Relaxed structures: NiCuAl2

Films of NiCuAl2 with (110) faces were cut to different thicknesses. Each has the bulk's composition, and bare surfaces. The in-plane lattice was held at the bulk's, and all atoms relaxed.

NiCuAl2 (P4/mmm), relaxed in r2SCAN (VASP):
{"group": "P4/mmm", "cell": {"a": 2.903, "c": 5.822}, "sites": [["Al", "2g", 0, 0, 0.2611], ["Cu", "1c", 0.5, 0.5, 0], ["Ni", "1d", 0.5, 0.5, 0.5]]}

The (110) surface of NiCuAl2 (P4/mmm), 4.1 Å film, relaxed in r2SCAN (VASP):
8
Lattice="5.8227 0 0 0 4.1046 0 0 0 15.038" pbc="T T F"
Cu 0 0 6.461
Al 1.512 2.052 6.465
Al 4.311 2.052 6.465
Ni 2.911 0 6.59
Ni 2.911 2.052 8.448
Al 1.512 0 8.573
Al 4.311 0 8.573
Cu 0 2.052 8.577

The (110) surface of NiCuAl2 (P4/mmm), 4.1 Å film, relaxed in PBEsol (GPAW):
8
Lattice="5.8334 0 0 0 4.1106 0 0 0 15.038" pbc="T T F"
Al 1.513 2.055 6.45
Al 4.32 2.055 6.45
Cu 0 0 6.463
Ni 2.917 0 6.6
Ni 2.917 2.055 8.438
Al 1.513 0 8.588
Al 4.32 0 8.588
Cu 0 2.055 8.575

The (110) surface of NiCuAl2 (P4/mmm), 6.1 Å film, relaxed in r2SCAN (VASP):
12
Lattice="5.8227 0 0 0 4.1046 0 0 0 17.0759" pbc="T T F"
Al 1.529 2.052 6.415
Al 4.293 2.052 6.415
Cu 0 0 6.476
Ni 2.911 0 6.609
Al 1.502 0 8.538
Al 4.32 0 8.538
Cu 0 2.052 8.538
Ni 2.911 2.052 8.538
Ni 2.911 0 10.467
Cu 0 0 10.6
Al 1.529 2.052 10.661
Al 4.293 2.052 10.661

The (110) surface of NiCuAl2 (P4/mmm), 6.1 Å film, relaxed in PBEsol (GPAW):
12
Lattice="5.8334 0 0 0 4.1106 0 0 0 17.0759" pbc="T T F"
Al 1.532 2.055 6.402
Al 4.302 2.055 6.402
Cu 0 0 6.467
Ni 2.917 0 6.609
Al 1.503 0 8.538
Al 4.33 0 8.538
Cu 0 2.055 8.538
Ni 2.917 2.055 8.538
Ni 2.917 0 10.467
Cu 0 0 10.609
Al 1.532 2.055 10.674
Al 4.302 2.055 10.674

The (110) surface of NiCuAl2 (P4/mmm), 8.2 Å film, relaxed in r2SCAN (VASP):
16
Lattice="5.8227 0 0 0 4.1046 0 0 0 19.1139" pbc="T T F"
Al 1.522 2.052 6.405
Al 4.301 2.052 6.405
Cu 0 0 6.478
Ni 2.911 0 6.586
Al 1.513 0 8.515
Al 4.309 0 8.515
Cu 0 2.052 8.53
Ni 2.911 2.052 8.547
Cu 0 0 10.584
Ni 2.911 0 10.567
Al 1.513 2.052 10.599
Al 4.309 2.052 10.599
Ni 2.911 2.052 12.528
Cu 0 2.052 12.636
Al 1.522 0 12.709
Al 4.301 0 12.709

The (110) surface of NiCuAl2 (P4/mmm), 8.2 Å film, relaxed in PBEsol (GPAW):
16
Lattice="5.8334 0 0 0 4.1106 0 0 0 19.1139" pbc="T T F"
Al 1.526 2.055 6.384
Al 4.307 2.055 6.384
Cu 0 0 6.475
Ni 2.917 0 6.585
Al 1.515 0 8.519
Al 4.318 0 8.519
Cu 0 2.055 8.515
Ni 2.917 2.055 8.539
Cu 0 0 10.599
Ni 2.917 0 10.575
Al 1.515 2.055 10.595
Al 4.318 2.055 10.595
Ni 2.917 2.055 12.529
Cu 0 2.055 12.638
Al 1.526 0 12.73
Al 4.307 0 12.73
